Relaxed structures: LuFe2O4

Biaxial strain was applied to LuFe2O4 in the (001) plane. Positive strain is tensile. The atoms and the rest of the lattice relaxed, so that the only stress is the imposed one.

LuFe2O4 (C2/m), spin-polarized, relaxed in PBE (VASP):
{"group": "C2/m", "cell": {"a": 5.867, "b": 3.433, "c": 8.73, "beta": 104.13}, "sites": [["Fe", "4i", 0.1943, 0, 0.6421], ["Lu", "2a", 0, 0, 0], ["O", "4i", 0.1455, 0, 0.3841], ["O", "4i", 0.2103, 0.5, 0.1231]]}

LuFe2O4 (C2/m), -2% biaxial strain in the (001) plane, spin-polarized, relaxed in PBE (VASP):
{"group": "P2/m", "cell": {"a": 5.75, "b": 3.365, "c": 8.96, "beta": 103.22}, "sites": [["Fe", "2m", 0.1996, 0, 0.647], ["Fe", "2n", 0.3004, 0.5, 0.3528], ["Lu", "1a", 0, 0, 0], ["Lu", "1e", 0.5, 0.5, 0], ["O", "2m", 0.1422, 0, 0.3843], ["O", "2m", 0.2906, 0, 0.8765], ["O", "2n", 0.2094, 0.5, 0.1234], ["O", "2n", 0.3576, 0.5, 0.6156]]}

LuFe2O4 (C2/m), -1% biaxial strain in the (001) plane, spin-polarized, relaxed in PBE (VASP):
{"group": "C2/m", "cell": {"a": 5.808, "b": 3.399, "c": 8.835, "beta": 103.77}, "sites": [["Fe", "4i", 0.1956, 0, 0.644], ["Lu", "2a", 0, 0, 0], ["O", "4i", 0.1453, 0, 0.3846], ["O", "4i", 0.2102, 0.5, 0.1235]]}

LuFe2O4 (C2/m), +1% biaxial strain in the (001) plane, spin-polarized, relaxed in PBE (VASP):
{"group": "P2/m", "cell": {"a": 5.926, "b": 3.468, "c": 8.63, "beta": 104.38}, "sites": [["Fe", "2m", 0.1938, 0, 0.6408], ["Fe", "2n", 0.3063, 0.5, 0.3592], ["Lu", "1a", 0, 0, 0], ["Lu", "1e", 0.5, 0.5, 0], ["O", "2m", 0.1445, 0, 0.3834], ["O", "2m", 0.29, 0, 0.8776], ["O", "2n", 0.21, 0.5, 0.1224], ["O", "2n", 0.3552, 0.5, 0.6164]]}

LuFe2O4 (C2/m), +2% biaxial strain in the (001) plane, spin-polarized, relaxed in PBE (VASP):
{"group": "P2/m", "cell": {"a": 5.985, "b": 3.502, "c": 8.531, "beta": 104.6}, "sites": [["Fe", "2m", 0.1934, 0, 0.6397], ["Fe", "2n", 0.3066, 0.5, 0.3602], ["Lu", "1a", 0, 0, 0], ["Lu", "1e", 0.5, 0.5, 0], ["O", "2m", 0.1432, 0, 0.3824], ["O", "2m", 0.2905, 0, 0.8783], ["O", "2n", 0.2096, 0.5, 0.1217], ["O", "2n", 0.3565, 0.5, 0.6173]]}

LuFe2O4 (C2/m), +2% biaxial strain in the (001) plane, other dimensions held, spin-polarized, relaxed in PBE (VASP):
{"group": "P2/m", "cell": {"a": 5.985, "b": 3.502, "c": 8.74, "beta": 104.4}, "sites": [["Fe", "2m", 0.1958, 0, 0.641], ["Fe", "2n", 0.3042, 0.5, 0.3581], ["Lu", "1a", 0, 0, 0], ["Lu", "1e", 0.5, 0.5, 0], ["O", "2m", 0.1427, 0, 0.3841], ["O", "2m", 0.29, 0, 0.8778], ["O", "2n", 0.21, 0.5, 0.1219], ["O", "2n", 0.3573, 0.5, 0.6154]]}
